Ti8In (I4/mmm)

The starting structure is a calculated one from the Alexandria database (agm003300470).

The geometry is from r2SCAN (our DFT code, 500 eV cutoff) under symmetry constraints. Single-point runs followed with the hybrid HSE06 (our DFT code). Values from PBEsol (our DFT code) and the machine-learned potential PET-MAD-S 1.6 follow a separate relaxation.

Computing times, on virtual CPUs of a shared AMD EPYC server
Method | k-points | One run
r2SCAN (our DFT code) | 9×9×9 | 96 s on 1 CPU
r2SCAN (VASP) | 9×9×9 | not given
PBEsol (our DFT code) | 9×9×9 | 60 s on 1 CPU
r2SCAN+rVV10 (our DFT code) | 9×9×9 | 78 s on 1 CPU
HSE06 (our DFT code) | 9×9×9 | 2.7 min on 16 CPUs
HISS (our DFT code) | 9×9×9 | 93 s on 16 CPUs
PET-MAD-S 1.6 | n/a | 1 s on 1 CPU
One run is the wall time to compute the 9-atom cell from scratch, at fixed geometry with those k-points, plus any analysis of its bands, orbitals and charges, which differs between methods.

HSE06 tends to make a metal's bands too wide and its moments too large, so a GGA is often nearer to measurement. The density of states is a broadened average over interpolated bands, and can be 20% or more from the value at the Fermi level itself.

Property | r2SCAN | HSE06 | PBEsol | PET-MAD-S 1.6
Formation energy (eV/atom) | −0.067 | n/a | −0.063 | −0.068
Volume per atom (Å³) | 17.71 | n/a | 17.10 | 17.75
Bulk modulus (GPa) | n/a | n/a | 115 | 100
Density of states at E_F (states/eV per atom) | 1.06 | 0.56 | 1.22 | n/a
Shear modulus (GPa) | n/a | n/a | 49 | 47
Debye temperature from elasticity (K) | n/a | n/a | 390 | 383
Highest phonon at Γ (cm⁻¹) | n/a | n/a | 261 | 264

It has no band gap in r2SCAN, and the states at the Fermi level are mainly Ti d. It has none in HSE06 or HISS either.

At 0 K, PBEsol finds no imaginary vibration at the zone centre.

{"space_group": "I4/mmm (No. 139)", "abc_angstrom": [8.94, 8.94, 3.989], "angles": [90, 90, 90], "sites": [["Ti", "8h", 0.3281, 0.3281, 0], ["Ti", "8i", 0, 0.3388, 0], ["In", "2a", 0, 0, 0]]}